Relaxed structures: AuZn4Ga

Films of AuZn4Ga with (110) faces were cut to different thicknesses. Each has the bulk's composition, and bare surfaces. The in-plane lattice was held at the bulk's, and all atoms relaxed.

AuZn4Ga (P4/mmm), relaxed in PBEsol:
{"group": "P4/mmm", "cell": {"a": 3.421, "c": 7.791}, "sites": [["Au", "1d", 0.5, 0.5, 0.5], ["Ga", "1a", 0, 0, 0], ["Zn", "2g", 0, 0, 0.3319], ["Zn", "2h", 0.5, 0.5, 0.164]]}

AuZn4Ga (P4/mmm), relaxed in r2SCAN+SOC:
{"group": "P4/mmm", "cell": {"a": 3.449, "c": 7.789}, "sites": [["Au", "1d", 0.5, 0.5, 0.5], ["Ga", "1a", 0, 0, 0], ["Zn", "2g", 0, 0, 0.3321], ["Zn", "2h", 0.5, 0.5, 0.1642]]}

The (110) surface of AuZn4Ga (P4/mmm), 4.8 Å film, relaxed in r2SCAN:
12
Lattice="7.8003 0 0 0 4.8809 0 0 0 15.4191" pbc="T T F"
Zn 1.293 0 6.384
Au 3.9 0 6.394
Zn 6.507 0 6.384
Ga 0 2.44 6.373
Zn 2.614 2.44 6.441
Zn 5.186 2.44 6.441
Ga 0 0 9.046
Zn 2.614 0 8.978
Zn 5.186 0 8.978
Zn 1.293 2.44 9.035
Au 3.9 2.44 9.025
Zn 6.507 2.44 9.035

The (110) surface of AuZn4Ga (P4/mmm), 4.8 Å film, relaxed in PBEsol:
12
Lattice="7.7907 0 0 0 4.838 0 0 0 15.4191" pbc="T T F"
Zn 1.295 0 6.398
Au 3.895 0 6.424
Zn 6.495 0 6.398
Ga 0 2.419 6.401
Zn 2.61 2.419 6.475
Zn 5.181 2.419 6.475
Zn 2.61 0 8.944
Zn 5.181 0 8.944
Ga 0 0 9.018
Zn 1.295 2.419 9.021
Au 3.895 2.419 8.995
Zn 6.495 2.419 9.021

The (110) surface of AuZn4Ga (P4/mmm), 4.8 Å film, relaxed in r2SCAN+SOC:
12
Lattice="7.7887 0 0 0 4.8774 0 0 0 15.4191" pbc="T T F"
Zn 1.295 0 6.378
Au 3.894 0 6.404
Zn 6.494 0 6.378
Ga 0 2.439 6.383
Zn 2.612 2.439 6.449
Zn 5.177 2.439 6.449
Ga 0 0 9.036
Zn 2.612 0 8.97
Zn 5.177 0 8.97
Zn 1.295 2.439 9.041
Au 3.894 2.439 9.015
Zn 6.494 2.439 9.041

The (110) surface of AuZn4Ga (P4/mmm), 7.3 Å film, relaxed in r2SCAN:
18
Lattice="7.8003 0 0 0 4.8809 0 0 0 17.8382" pbc="T T F"
Zn 1.294 0 6.37
Au 3.9 0 6.437
Zn 6.506 0 6.37
Ga 0 2.44 6.472
Zn 2.606 2.44 6.463
Zn 5.194 2.44 6.463
Ga 0 0 8.919
Zn 2.585 0 8.919
Zn 5.215 0 8.919
Zn 1.273 2.44 8.919
Au 3.9 2.44 8.919
Zn 6.527 2.44 8.919
Au 3.9 0 11.401
Ga 0 2.44 11.366
Zn 2.606 2.44 11.375
Zn 5.194 2.44 11.375
Zn 1.294 0 11.468
Zn 6.506 0 11.468

The (110) surface of AuZn4Ga (P4/mmm), 7.3 Å film, relaxed in PBEsol:
18
Lattice="7.7907 0 0 0 4.838 0 0 0 17.8382" pbc="T T F"
Zn 1.294 0 6.414
Zn 6.496 0 6.414
Au 3.895 0 6.492
Ga 0 2.419 6.491
Zn 2.601 2.419 6.498
Zn 5.19 2.419 6.498
Ga 0 0 8.919
Zn 2.577 0 8.919
Zn 5.214 0 8.919
Zn 1.271 2.419 8.919
Au 3.895 2.419 8.919
Zn 6.52 2.419 8.919
Au 3.895 0 11.347
Ga 0 2.419 11.347
Zn 2.601 2.419 11.34
Zn 5.19 2.419 11.34
Zn 1.294 0 11.424
Zn 6.496 0 11.424

The (110) surface of AuZn4Ga (P4/mmm), 7.3 Å film, relaxed in r2SCAN+SOC:
18
Lattice="7.7887 0 0 0 4.8774 0 0 0 17.8382" pbc="T T F"
Zn 1.296 0 6.368
Au 3.894 0 6.45
Zn 6.493 0 6.368
Ga 0 2.439 6.473
Zn 2.605 2.439 6.468
Zn 5.184 2.439 6.468
Ga 0 0 8.919
Zn 2.582 0 8.919
Zn 5.206 0 8.919
Zn 1.273 2.439 8.919
Au 3.894 2.439 8.919
Zn 6.516 2.439 8.919
Au 3.894 0 11.388
Ga 0 2.439 11.366
Zn 2.605 2.439 11.371
Zn 5.184 2.439 11.371
Zn 1.296 0 11.47
Zn 6.493 0 11.47

The (110) surface of AuZn4Ga (P4/mmm), 9.7 Å film, relaxed in r2SCAN:
24
Lattice="7.8003 0 0 0 4.8809 0 0 0 20.2572" pbc="T T F"
Zn 1.296 0 6.345
Zn 6.505 0 6.345
Au 3.9 0 6.423
Ga 0 2.44 6.441
Zn 2.62 2.44 6.472
Zn 5.181 2.44 6.472
Ga 0 0 8.941
Zn 2.582 0 8.862
Zn 5.219 0 8.862
Zn 1.287 2.44 8.926
Zn 6.514 2.44 8.926
Au 3.9 2.44 8.992
Zn 1.287 0 11.331
Au 3.9 0 11.266
Zn 6.514 0 11.331
Ga 0 2.44 11.316
Zn 2.582 2.44 11.395
Zn 5.219 2.44 11.395
Ga 0 0 13.816
Zn 2.62 0 13.785
Zn 5.181 0 13.785
Au 3.9 2.44 13.834
Zn 1.296 2.44 13.912
Zn 6.505 2.44 13.912

The (110) surface of AuZn4Ga (P4/mmm), 9.7 Å film, relaxed in PBEsol:
24
Lattice="7.7907 0 0 0 4.838 0 0 0 20.2572" pbc="T T F"
Zn 1.298 0 6.392
Zn 6.493 0 6.392
Au 3.895 0 6.474
Ga 0 2.419 6.481
Zn 2.615 2.419 6.517
Zn 5.175 2.419 6.517
Ga 0 0 8.925
Zn 2.576 0 8.874
Zn 5.215 0 8.874
Zn 1.284 2.419 8.952
Au 3.895 2.419 9.004
Zn 6.507 2.419 8.952
Zn 1.284 0 11.305
Au 3.895 0 11.253
Zn 6.507 0 11.305
Ga 0 2.419 11.332
Zn 2.576 2.419 11.383
Zn 5.215 2.419 11.383
Zn 2.615 0 13.74
Zn 5.175 0 13.74
Ga 0 0 13.776
Au 3.895 2.419 13.784
Zn 1.298 2.419 13.866
Zn 6.493 2.419 13.866

The (110) surface of AuZn4Ga (P4/mmm), 9.7 Å film, relaxed in r2SCAN+SOC:
24
Lattice="7.7887 0 0 0 4.8774 0 0 0 20.2572" pbc="T T F"
Zn 1.297 0 6.349
Zn 6.492 0 6.349
Au 3.894 0 6.437
Ga 0 2.439 6.45
Zn 2.618 2.439 6.478
Zn 5.171 2.439 6.478
Ga 0 0 8.939
Zn 2.58 0 8.866
Zn 5.209 0 8.866
Zn 1.286 2.439 8.93
Zn 6.503 2.439 8.93
Au 3.894 2.439 8.992
Zn 1.286 0 11.327
Au 3.894 0 11.265
Zn 6.503 0 11.327
Ga 0 2.439 11.319
Zn 2.58 2.439 11.392
Zn 5.209 2.439 11.392
Ga 0 0 13.807
Zn 2.618 0 13.779
Zn 5.171 0 13.779
Au 3.894 2.439 13.82
Zn 1.297 2.439 13.908
Zn 6.492 2.439 13.908
